Relaxed structures: Mg7SeTe6

One point defect at a time was put into Mg7SeTe6: Mg vacancy (site 4 of 4); Te vacancy (site 2 of 3). The perfect cell has 42 atoms. Its lattice was held, and the atoms relaxed.

A neutral Mg vacancy (site 4 of 4) in Mg7SeTe6 (R-3m), 42-atom cell, relaxed in PBE (VASP):
{"group": "C2/m", "cell": {"a": 7.238, "b": 12.537, "c": 23.989, "beta": 95.77}, "sites": [["Mg", "4g", 0, 0.3335, 0], ["Mg", "4i", 0.0709, 0.5, 0.7098], ["Mg", "4i", 0.1453, 0, 0.4361], ["Mg", "4i", 0.213, 0.5, 0.1429], ["Mg", "8j", 0.0695, 0.1661, 0.7098], ["Mg", "8j", 0.1453, "1/3", 0.4361], ["Mg", "8j", 0.215, 0.1674, 0.1429], ["Se", "2d", 0, 0.5, 0.5], ["Se", "4h", 0, 0.1669, 0.5], ["Te", "4i", 0.0725, 0, 0.2177], ["Te", "4i", 0.1366, 0.5, 0.9263], ["Te", "4i", 0.2122, 0, 0.6362], ["Te", "8j", 0.0731, 0.3333, 0.2195], ["Te", "8j", 0.1448, 0.1694, 0.9264], ["Te", "8j", 0.2122, 0.3334, 0.6363]]}

A neutral Te vacancy (site 2 of 3) in Mg7SeTe6 (R-3m), 42-atom cell, relaxed in PBE (VASP):
41
Lattice="-6.2685 -3.6191 0 -6.2685 3.6191 0 2.0895 -1.2064 -23.8676" pbc="T T T"
Mg -6.264 -1.209 -23.858
Mg -4.174 2.411 -23.858
Mg -2.086 -1.208 -23.804
Te -8.354 -2.402 -22.142
Te -4.186 -2.421 -22.142
Te -6.253 1.198 -22.143
Mg -8.354 -0.002 -20.389
Mg -4.175 -0.002 -20.389
Mg 0.004 -0.002 -20.389
Te -6.262 -1.208 -18.662
Te -2.084 -1.209 -18.67
Te -4.174 2.408 -18.662
Mg -4.181 -2.41 -16.93
Mg -6.267 1.205 -16.93
Mg -2.093 1.207 -16.93
Te -8.366 0.006 -15.197
Te -4.187 0.005 -15.18
Te -0.009 0.003 -15.197
Mg -10.453 -1.195 -13.469
Mg -6.281 -1.207 -13.469
Mg -2.088 -1.207 -13.468
Se -8.349 -2.405 -11.917
Se -4.181 -2.424 -11.917
Se -6.284 1.215 -11.916
Mg -4.181 0.001 -10.472
Mg -8.361 0.002 -10.426
Mg -0.003 0.002 -10.426
Te -6.22 -1.177 -8.646
Te -2.142 -1.176 -8.635
Te -4.181 2.356 -8.646
Mg -4.181 -2.511 -7.018
Mg -8.274 -2.362 -7.018
Mg -6.348 1.252 -7.01
Te -6.261 -3.608 -5.207
Te -8.364 -0.012 -5.207
Mg -6.353 -1.259 -3.393
Mg -2.007 -1.254 -3.399
Mg -10.444 -1.107 -3.393
Te -4.176 -2.358 -1.762
Te -6.214 1.175 -1.773
Te -2.136 1.177 -1.762
